Relaxed structures: Co2Pd3Si10

Biaxial strain was applied to Co2Pd3Si10 in the (001) plane. Positive strain is tensile. The atoms and the rest of the lattice relaxed, so that the only stress is the imposed one.

Co2Pd3Si10 (I4/mmm), -1.6% biaxial strain in the (001) plane, relaxed in PBEsol:
{"group": "I4/mmm", "cell": {"a": 3.759, "c": 30.164}, "sites": [["Co", "4e", 0, 0, 0.2953], ["Pd", "2b", 0, 0, 0.5], ["Pd", "4e", 0, 0, 0.1078], ["Si", "4d", 0, 0.5, 0.25], ["Si", "8g", 0, 0.5, 0.0542], ["Si", "8g", 0, 0.5, 0.1623]]}

Co2Pd3Si10 (I4/mmm), -0.8% biaxial strain in the (001) plane, relaxed in PBEsol:
{"group": "I4/mmm", "cell": {"a": 3.79, "c": 29.793}, "sites": [["Co", "4e", 0, 0, 0.2955], ["Pd", "2b", 0, 0, 0.5], ["Pd", "4e", 0, 0, 0.1074], ["Si", "4d", 0, 0.5, 0.25], ["Si", "8g", 0, 0.5, 0.0541], ["Si", "8g", 0, 0.5, 0.1619]]}

Co2Pd3Si10 (I4/mmm), +0.8% biaxial strain in the (001) plane, relaxed in PBEsol:
{"group": "I4/mmm", "cell": {"a": 3.851, "c": 29.09}, "sites": [["Co", "4e", 0, 0, 0.296], ["Pd", "2b", 0, 0, 0.5], ["Pd", "4e", 0, 0, 0.1067], ["Si", "4d", 0, 0.5, 0.25], ["Si", "8g", 0, 0.5, 0.0539], ["Si", "8g", 0, 0.5, 0.1611]]}

Co2Pd3Si10 (I4/mmm), +1.6% biaxial strain in the (001) plane, relaxed in PBEsol:
{"group": "I4/mmm", "cell": {"a": 3.881, "c": 28.757}, "sites": [["Co", "4e", 0, 0, 0.2962], ["Pd", "2b", 0, 0, 0.5], ["Pd", "4e", 0, 0, 0.1064], ["Si", "4d", 0, 0.5, 0.25], ["Si", "8g", 0, 0.5, 0.0537], ["Si", "8g", 0, 0.5, 0.1607]]}

Co2Pd3Si10 (I4/mmm), +1.6% biaxial strain in the (001) plane, other dimensions held, relaxed in PBEsol:
{"group": "I4/mmm", "cell": {"a": 3.881, "c": 29.438}, "sites": [["Co", "4e", 0, 0, 0.2958], ["Pd", "2b", 0, 0, 0.5], ["Pd", "4e", 0, 0, 0.1068], ["Si", "4d", 0, 0.5, 0.25], ["Si", "8g", 0, 0.5, 0.054], ["Si", "8g", 0, 0.5, 0.1614]]}
